Computed properties of Hf2Ti5N7 (R-3m)

The starting structure is that of TiN (Fm-3m), with 2/7 of the Ti replaced by Hf in one ordered arrangement.

r2SCAN: meta-GGA DFT (our DFT code), gave the structure
PET-MAD-S 1.6: machine-learned potential, relaxed for itself
HSE06: hybrid DFT (our DFT code), relaxed for itself

Computing times, on virtual CPUs of a shared AMD EPYC server
Method | k-points | One run
r2SCAN (our DFT code) | 11×11×11 | 97 s on 2 CPUs
r2SCAN (VASP) | 11×11×11 | not given
SCAN+rVV10 (VASP) | 11×11×11 | not given
r2SCAN+rVV10 (our DFT code) | 11×11×11 | 2 min on 1 CPU
HSE06 (our DFT code) | 10×10×10 | 90 s on 16 CPUs
PET-MAD-S 1.6 | n/a | under 1 s on 1 CPU
One run is the wall time to compute the 14-atom cell from scratch, at fixed geometry with those k-points, plus any analysis of its bands, orbitals and charges, which differs between methods.

HSE06 tends to make a metal's bands too wide and its moments too large, so a GGA is often nearer to measurement. The density of states is a broadened average over interpolated bands, and can be 20% or more from the value at the Fermi level itself.

data_Hf2Ti5N7
_symmetry_space_group_name_H-M 'R-3m'
_symmetry_Int_Tables_number 166
_cell_length_a 3.061
_cell_length_b 3.061
_cell_length_c 52.321
_cell_angle_alpha 90
_cell_angle_beta 90
_cell_angle_gamma 120
loop_
_atom_site_label
_atom_site_fract_x
_atom_site_fract_y
_atom_site_fract_z
N1 0 0 0.5
N2 0 0 0.2181
N3 0 0 0.069
N4 0 0 0.3563
Ti1 0 0 0.4252
Ti2 0 0 0.2873
Ti3 0 0 0
Hf1 0 0 0.1407

At 0 K, PBEsol in our DFT code finds no imaginary vibration at the zone centre.

Property | r2SCAN | PET-MAD-S 1.6 | HSE06
Formation energy (eV/atom) | −1.900 | −1.950 | −1.780
Bulk modulus (GPa) | n/a | 246 | n/a
Density of states within 0.4 eV of E_F (states/eV per atom) | 0.39 | n/a | 0.31